Relaxed structures: In2GaAl2As5

One point defect at a time was put into In2GaAl2As5: As vacancy (next to 3 Ga and 1 In); Al-on-In antisite (site 2 of 2); As interstitial. The perfect cell has 30 atoms. Its lattice was held, and the atoms relaxed.

In2GaAl2As5 (Cm), relaxed in PBEsol (VASP):
{"group": "Cm", "cell": {"a": 7.149, "b": 4.128, "c": 17.072, "beta": 98.02}, "sites": [["Al", "2a", 0.3501, 0.5, 0.5501], ["Al", "2a", 0.4528, 0, 0.359], ["As", "2a", 0.0005, 0, 0.0011], ["As", "2a", 0.0956, 0.5, 0.7867], ["As", "2a", 0.1985, 0, 0.5954], ["As", "2a", 0.3012, 0.5, 0.4042], ["As", "2a", 0.4048, 0, 0.2143], ["Ga", "2a", 0.247, 0, 0.741], ["In", "2a", 0.0519, 0, 0.1558], ["In", "2a", 0.1476, 0.5, 0.9424]]}

A neutral As vacancy (next to 3 Ga and 1 In) in In2GaAl2As5 (Cm), 30-atom cell, spin-polarized, relaxed in PBEsol (VASP):
29
Lattice="-6.1914 -3.5746 0 6.1914 -3.5746 0 2.0638 1.1915 16.9044" pbc="T T T"
In 1.969 -3.553 2.501
In -0.029 -0.093 2.501
In -2.031 -3.555 2.57
As -0.014 -4.842 3.575
As 4.055 -4.74 3.575
As 2.072 -1.187 3.582
Al 0.014 -4.781 6.056
Al 4.122 -4.747 6.056
Al 2.089 -1.177 6.068
As 0.015 -2.374 6.829
As 2.074 -5.939 6.902
As 4.149 -2.384 6.902
Al 0.083 -2.335 9.329
Al 2.078 -5.889 9.408
Al 4.195 -2.405 9.408
As -2.02 -3.55 10.079
As 2.103 -3.498 10.259
As 0.086 -0.004 10.259
Ga -1.642 -3.331 12.465
Ga 2.09 -3.455 12.804
Ga 0.117 -0.037 12.804
As 0.044 -4.779 13.456
As 4.138 -4.722 13.456
In 1.807 -1.34 14.902
In -2.178 -1.267 16.116
In 6.069 -1.253 16.116
As 0.109 -2.32 16.823
As 3.761 -2.302 16.75
As 1.95 0.834 16.75

A neutral Al-on-In antisite (site 2 of 2) in In2GaAl2As5 (Cm), 30-atom cell, relaxed in PBEsol (VASP):
30
Lattice="-6.1914 -3.5746 0 6.1914 -3.5746 0 2.0638 1.1915 16.9044" pbc="T T T"
As 2.064 -3.576 0.018
As 6.19 -3.574 0.018
As -2.063 -3.574 0.177
In 2.064 -3.575 2.637
In 0 0 2.637
Al -2.064 -3.575 2.658
As -0.098 -4.709 3.564
As -2.063 -1.305 3.564
As 2.162 -1.135 3.564
Al -0.015 -4.756 6.026
Al -2.063 -1.21 6.026
Al 2.08 -1.182 6.026
As 2.052 -5.95 6.806
As 0.013 -2.376 6.812
As 4.128 -2.397 6.806
Al 2.059 -5.955 9.282
Al 0.004 -2.381 9.289
Al 4.127 -2.389 9.282
As -2.067 -3.577 10.055
As 2.066 -3.576 10.069
As 6.191 -3.572 10.069
Ga -2.067 -3.576 12.531
Ga 2.066 -3.576 12.541
Ga 6.191 -3.572 12.541
As -0.002 -4.756 13.326
As -2.056 -1.198 13.326
As 2.057 -1.195 13.326
In -0.002 -4.731 15.97
In -2.035 -1.21 15.97
In 2.036 -1.208 15.971

A neutral As interstitial in In2GaAl2As5 (Cm), 30-atom cell, relaxed in PBEsol (VASP):
31
Lattice="-6.1914 -3.5746 0 6.1914 -3.5746 0 2.0638 1.1915 16.9044" pbc="T T T"
As -2.066 -3.576 0.15
As 2.062 -3.575 0.15
As -0.068 -0.039 0.124
In 0.04 0.023 2.696
In -2.025 -3.57 2.753
In 2.087 -3.543 2.753
As 0.037 -4.768 3.712
As -2.012 -1.161 3.653
As 2.081 -1.159 3.712
Al -1.941 -1.121 6.065
Al 0.063 -4.789 6.152
Al 2.075 -1.125 6.152
As -3.957 -2.285 6.8
As 0.04 -2.411 6.858
As 4.123 -2.334 6.858
As 0.327 0.189 8.858
Al -0.051 -2.443 9.329
Al 4.05 -2.397 9.329
Al -3.83 -2.211 9.295
As -2.038 -3.66 10.175
As 2.003 -3.51 10.175
As -0.969 -0.56 10.788
Ga 2.088 -3.582 12.65
Ga -2.058 -3.55 12.65
Ga 0.011 0.006 12.901
As 0.009 -4.726 13.426
As 2.103 -1.204 13.426
As -2.109 -1.217 13.568
In -0.026 -4.746 16.046
In 2.069 -1.224 16.046
In -2.12 -1.224 16.166
